Relaxed structures: CuCr2O4

The amount of Ni in CuCr2O4 was varied, by putting it in place of one Cr atom in cells of 28 and 14 atoms. In each cell the atoms and the lattice relaxed.

CuCr2O4 (Fd-3m), spin-polarized, relaxed in r2SCAN:
{"group": "Fd-3m", "origin": 2, "cell": {"a": 8.296}, "sites": [["Cr", "16c", 0, 0, 0], ["Cu", "8b", 0.125, 0.125, 0.625], ["O", "32e", 0.0131, 0.0131, 0.2369]]}

CuCr2O4 (Fd-3m), spin-polarized, relaxed in r2SCAN+rVV10:
{"group": "Fd-3m", "origin": 2, "cell": {"a": 8.273}, "sites": [["Cr", "16d", 0, 0, 0.5], ["Cu", "8a", 0.125, 0.125, 0.125], ["O", "32e", 0.0129, 0.0129, 0.7371]]}

Ni substituting for Cr in CuCr2O4 (Fd-3m), 12.5% Ni, spin-polarized, relaxed in r2SCAN (doubtful):
{"group": "P2/m", "cell": {"a": 5.909, "b": 5.872, "c": 8.168, "beta": 90.13}, "sites": [["Cr", "1d", 0.5, 0, 0], ["Cr", "1f", 0, 0.5, 0.5], ["Cr", "1h", 0.5, 0.5, 0.5], ["Cr", "4o", 0.2488, 0.2485, 0.2499], ["Cu", "2m", 0.2478, 0, 0.6326], ["Cu", "2n", 0.2522, 0.5, 0.8777], ["Ni", "1a", 0, 0, 0], ["O", "2m", 0.0313, 0, 0.2483], ["O", "2m", 0.4707, 0, 0.2424], ["O", "2n", 0.0263, 0.5, 0.2611], ["O", "2n", 0.4706, 0.5, 0.261], ["O", "4o", 0.2502, 0.2786, 0.4914], ["O", "4o", 0.2561, 0.2259, 0.0128]]}

Ni substituting for Cr in CuCr2O4 (Fd-3m), 12.5% Ni, spin-polarized, relaxed in PBEsol:
{"group": "P2/m", "cell": {"a": 5.808, "b": 5.826, "c": 8.207, "beta": 90.48}, "sites": [["Cr", "1b", 0, 0.5, 0], ["Cr", "1c", 0, 0, 0.5], ["Cr", "1e", 0.5, 0.5, 0], ["Cr", "4o", 0.2532, 0.2482, 0.2519], ["Cu", "2m", 0.2522, 0, 0.8739], ["Cu", "2n", 0.2474, 0.5, 0.6224], ["Ni", "1g", 0.5, 0, 0.5], ["O", "2m", 0.028, 0, 0.2618], ["O", "2m", 0.4729, 0, 0.2573], ["O", "2n", 0.0298, 0.5, 0.2373], ["O", "2n", 0.4761, 0.5, 0.2369], ["O", "4o", 0.2451, 0.2262, 0.4862], ["O", "4o", 0.25, 0.2771, 0.0134]]}

Ni substituting for Cr in CuCr2O4 (Fd-3m), 12.5% Ni, spin-polarized, relaxed in r2SCAN+rVV10 (doubtful):
{"group": "P2/m", "cell": {"a": 5.898, "b": 5.859, "c": 8.127, "beta": 90.19}, "sites": [["Cr", "1d", 0.5, 0, 0], ["Cr", "1f", 0, 0.5, 0.5], ["Cr", "1h", 0.5, 0.5, 0.5], ["Cr", "4o", 0.2485, 0.2486, 0.2498], ["Cu", "2m", 0.2481, 0, 0.6328], ["Cu", "2n", 0.2526, 0.5, 0.8772], ["Ni", "1a", 0, 0, 0], ["O", "2m", 0.0311, 0, 0.2486], ["O", "2m", 0.4703, 0, 0.243], ["O", "2n", 0.0263, 0.5, 0.2604], ["O", "2n", 0.4703, 0.5, 0.2603], ["O", "4o", 0.2503, 0.2784, 0.492], ["O", "4o", 0.2559, 0.2258, 0.012]]}

Ni substituting for Cr in CuCr2O4 (Fd-3m), 25% Ni, spin-polarized, relaxed in r2SCAN (doubtful):
{"group": "R-3m", "cell": {"a": 5.845, "c": 14.255}, "sites": [["Cr", "9e", 0, 0.5, 0], ["Cu", "6c", 0, 0, 0.1225], ["Ni", "3b", 0, 0, 0.5], ["O", "6c", 0, 0, 0.2621], ["O", "18h", 0.0299, 0.515, 0.2563]]}

Ni substituting for Cr in CuCr2O4 (Fd-3m), 25% Ni, spin-polarized, relaxed in PBEsol:
{"group": "R-3m", "cell": {"a": 5.825, "c": 14.06}, "sites": [["Cr", "9e", 0, 0.5, 0], ["Cu", "6c", 0, 0, 0.1227], ["Ni", "3b", 0, 0, 0.5], ["O", "6c", 0, 0, 0.2624], ["O", "18h", 0.0318, 0.5159, 0.2562]]}

Ni substituting for Cr in CuCr2O4 (Fd-3m), 25% Ni, spin-polarized, relaxed in r2SCAN+rVV10:
{"group": "R-3m", "cell": {"a": 5.831, "c": 14.196}, "sites": [["Cr", "9e", 0, 0.5, 0], ["Cu", "6c", 0, 0, 0.1226], ["Ni", "3b", 0, 0, 0.5], ["O", "6c", 0, 0, 0.2619], ["O", "18h", 0.0296, 0.5148, 0.2561]]}
